Relaxed structures: K2BiSbO6

Biaxial strain was applied to K2BiSbO6 in the (10-10) plane. Positive strain is tensile. The atoms and the rest of the lattice relaxed, so that the only stress is the imposed one.

K2BiSbO6 (R3), -1.5% biaxial strain in the (10-10) plane, relaxed in PBE (VASP):
10
Lattice="6.0986 2.7756 1.66 6.0986 -2.7774 1.6632 6.0846 0.0018 -3.2708" pbc="T T T"
O 10.333 -1.136 -1.944
O 7.953 1.18 -1.868
O 7.953 -2.198 -0.082
Bi 2.972 0 -0.006
K 6.573 0.018 0.038
K 11.674 -0.018 0.018
O 10.343 2.236 -0.02
Sb 15.302 0 0.055
O 10.347 -1.076 2.031
O 7.96 0.995 2.042

K2BiSbO6 (R3), -3% biaxial strain in the (10-10) plane, relaxed in PBE (VASP):
10
Lattice="6.0093 2.7327 1.6896 6.0093 -2.7358 1.6949 5.9847 0.0031 -3.2941" pbc="T T T"
O 10.184 -1.103 -1.954
O 7.82 1.145 -1.865
O 7.812 -2.168 -0.064
Bi 2.921 0 -0.016
K 11.498 -0.038 0.028
O 10.206 2.21 -0.006
K 6.465 0.036 0.068
Sb 15.074 0.001 0.098
O 10.208 -1.05 2.071
O 7.828 0.967 2.09

K2BiSbO6 (R3), -4.5% biaxial strain in the (10-10) plane, relaxed in PBE (VASP):
10
Lattice="5.9191 2.6901 1.7169 5.9191 -2.6938 1.7231 5.8869 0.0037 -3.3239" pbc="T T T"
O 10.036 -1.07 -1.97
O 7.689 1.108 -1.869
O 7.67 -2.144 -0.053
K 11.317 -0.06 0.032
Bi 2.871 0.001 -0.027
O 10.071 2.188 0.002
Sb 14.845 0.001 0.132
K 6.365 0.056 0.093
O 10.066 -1.02 2.105
O 7.695 0.94 2.135

K2BiSbO6 (R3), -4.5% biaxial strain in the (10-10) plane, other dimensions held, relaxed in PBE (VASP):
10
Lattice="5.9083 2.6919 1.6274 5.9083 -2.6919 1.6274 5.9083 0 -3.2549" pbc="T T T"
O 10.057 -1.078 -1.944
O 7.696 1.109 -1.846
O 7.676 -2.112 -0.113
Bi 2.869 0.002 -0.029
K 6.324 0.03 0.024
K 11.352 -0.033 -0.019
Sb 14.846 0 0.021
O 10.069 2.162 -0.039
O 10.056 -1.022 1.965
O 7.679 0.943 1.98
